Relaxed structures: Hf4TiMo

Hydrostatic pressure was applied to Hf4TiMo. The atoms and the lattice relaxed at each pressure.

Hf4TiMo (Amm2), relaxed in HSE06:
{"group": "Amm2", "cell": {"a": 3.354, "b": 4.861, "c": 15.133}, "sites": [["Hf", "2a", 0, 0, 0.3595], ["Hf", "2a", 0, 0, 0.6406], ["Hf", "2a", 0, 0, 0.9979], ["Hf", "2b", 0.5, 0, 0.1844], ["Mo", "2b", 0.5, 0, 0.4999], ["Ti", "2b", 0.5, 0, 0.8177]]}

Hf4TiMo (Amm2), relaxed in HSE12s:
{"group": "Amm2", "cell": {"a": 3.355, "b": 4.873, "c": 15.149}, "sites": [["Hf", "2a", 0, 0, 0.3596], ["Hf", "2a", 0, 0, 0.6404], ["Hf", "2a", 0, 0, 0.998], ["Hf", "2b", 0.5, 0, 0.1844], ["Mo", "2b", 0.5, 0, 0.4998], ["Ti", "2b", 0.5, 0, 0.8177]]}

Hf4TiMo (Amm2), at 2 GPa, relaxed in r2SCAN:
{"group": "Amm2", "cell": {"a": 3.319, "b": 4.822, "c": 14.983}, "sites": [["Hf", "2a", 0, 0, 0.3572], ["Hf", "2a", 0, 0, 0.6434], ["Hf", "2a", 0, 0, 0.9978], ["Hf", "2b", 0.5, 0, 0.1831], ["Mo", "2b", 0.5, 0, 0.5], ["Ti", "2b", 0.5, 0, 0.8185]]}

Hf4TiMo (Amm2), at 2 GPa, relaxed in PBEsol:
{"group": "Amm2", "cell": {"a": 3.281, "b": 4.785, "c": 14.775}, "sites": [["Hf", "2a", 0, 0, 0.3553], ["Hf", "2a", 0, 0, 0.6456], ["Hf", "2a", 0, 0, 0.9974], ["Hf", "2b", 0.5, 0, 0.1817], ["Mo", "2b", 0.5, 0, 0.5001], ["Ti", "2b", 0.5, 0, 0.8198]]}

Hf4TiMo (Amm2), at 2 GPa, relaxed in HSE06:
{"group": "Amm2", "cell": {"a": 3.337, "b": 4.834, "c": 15.054}, "sites": [["Hf", "2a", 0, 0, 0.3591], ["Hf", "2a", 0, 0, 0.6411], ["Hf", "2a", 0, 0, 0.9979], ["Hf", "2b", 0.5, 0, 0.1844], ["Mo", "2b", 0.5, 0, 0.4999], ["Ti", "2b", 0.5, 0, 0.8177]]}

Hf4TiMo (Amm2), at 2 GPa, relaxed in HSE12s:
{"group": "Amm2", "cell": {"a": 3.338, "b": 4.846, "c": 15.072}, "sites": [["Hf", "2a", 0, 0, 0.3593], ["Hf", "2a", 0, 0, 0.6408], ["Hf", "2a", 0, 0, 0.998], ["Hf", "2b", 0.5, 0, 0.1844], ["Mo", "2b", 0.5, 0, 0.4999], ["Ti", "2b", 0.5, 0, 0.8177]]}

Hf4TiMo (Amm2), at 4 GPa, relaxed in r2SCAN:
{"group": "Amm2", "cell": {"a": 3.303, "b": 4.798, "c": 14.902}, "sites": [["Hf", "2a", 0, 0, 0.3567], ["Hf", "2a", 0, 0, 0.6439], ["Hf", "2a", 0, 0, 0.9977], ["Hf", "2b", 0.5, 0, 0.1829], ["Mo", "2b", 0.5, 0, 0.5], ["Ti", "2b", 0.5, 0, 0.8187]]}

Hf4TiMo (Amm2), at 4 GPa, relaxed in PBEsol:
{"group": "Amm2", "cell": {"a": 3.266, "b": 4.764, "c": 14.676}, "sites": [["Hf", "2a", 0, 0, 0.3546], ["Hf", "2a", 0, 0, 0.6464], ["Hf", "2a", 0, 0, 0.9974], ["Hf", "2b", 0.5, 0, 0.1812], ["Mo", "2b", 0.5, 0, 0.5002], ["Ti", "2b", 0.5, 0, 0.8202]]}

Hf4TiMo (Amm2), at 4 GPa, relaxed in HSE06:
{"group": "Amm2", "cell": {"a": 3.32, "b": 4.808, "c": 14.981}, "sites": [["Hf", "2a", 0, 0, 0.3587], ["Hf", "2a", 0, 0, 0.6415], ["Hf", "2a", 0, 0, 0.9978], ["Hf", "2b", 0.5, 0, 0.1843], ["Mo", "2b", 0.5, 0, 0.4999], ["Ti", "2b", 0.5, 0, 0.8178]]}

Hf4TiMo (Amm2), at 4 GPa, relaxed in HSE12s:
{"group": "Amm2", "cell": {"a": 3.322, "b": 4.82, "c": 14.999}, "sites": [["Hf", "2a", 0, 0, 0.3589], ["Hf", "2a", 0, 0, 0.6413], ["Hf", "2a", 0, 0, 0.9979], ["Hf", "2b", 0.5, 0, 0.1844], ["Mo", "2b", 0.5, 0, 0.4999], ["Ti", "2b", 0.5, 0, 0.8177]]}

Hf4TiMo (Amm2), at 8 GPa, relaxed in r2SCAN:
{"group": "Amm2", "cell": {"a": 3.274, "b": 4.754, "c": 14.744}, "sites": [["Hf", "2a", 0, 0, 0.3558], ["Hf", "2a", 0, 0, 0.645], ["Hf", "2a", 0, 0, 0.9976], ["Hf", "2b", 0.5, 0, 0.1825], ["Mo", "2b", 0.5, 0, 0.5], ["Ti", "2b", 0.5, 0, 0.8191]]}

Hf4TiMo (Amm2), at 8 GPa, relaxed in PBEsol:
{"group": "Amm2", "cell": {"a": 3.241, "b": 4.722, "c": 14.495}, "sites": [["Hf", "2a", 0, 0, 0.3534], ["Hf", "2a", 0, 0, 0.6479], ["Hf", "2a", 0, 0, 0.9973], ["Hf", "2b", 0.5, 0, 0.1802], ["Mo", "2b", 0.5, 0, 0.5004], ["Ti", "2b", 0.5, 0, 0.8208]]}

Hf4TiMo (Amm2), at 8 GPa, relaxed in HSE06:
{"group": "Amm2", "cell": {"a": 3.289, "b": 4.76, "c": 14.846}, "sites": [["Hf", "2a", 0, 0, 0.3579], ["Hf", "2a", 0, 0, 0.6423], ["Hf", "2a", 0, 0, 0.9977], ["Hf", "2b", 0.5, 0, 0.1842], ["Mo", "2b", 0.5, 0, 0.4999], ["Ti", "2b", 0.5, 0, 0.8179]]}

Hf4TiMo (Amm2), at 8 GPa, relaxed in HSE12s:
{"group": "Amm2", "cell": {"a": 3.292, "b": 4.77, "c": 14.868}, "sites": [["Hf", "2a", 0, 0, 0.3581], ["Hf", "2a", 0, 0, 0.6421], ["Hf", "2a", 0, 0, 0.9978], ["Hf", "2b", 0.5, 0, 0.1843], ["Mo", "2b", 0.5, 0, 0.4999], ["Ti", "2b", 0.5, 0, 0.8178]]}
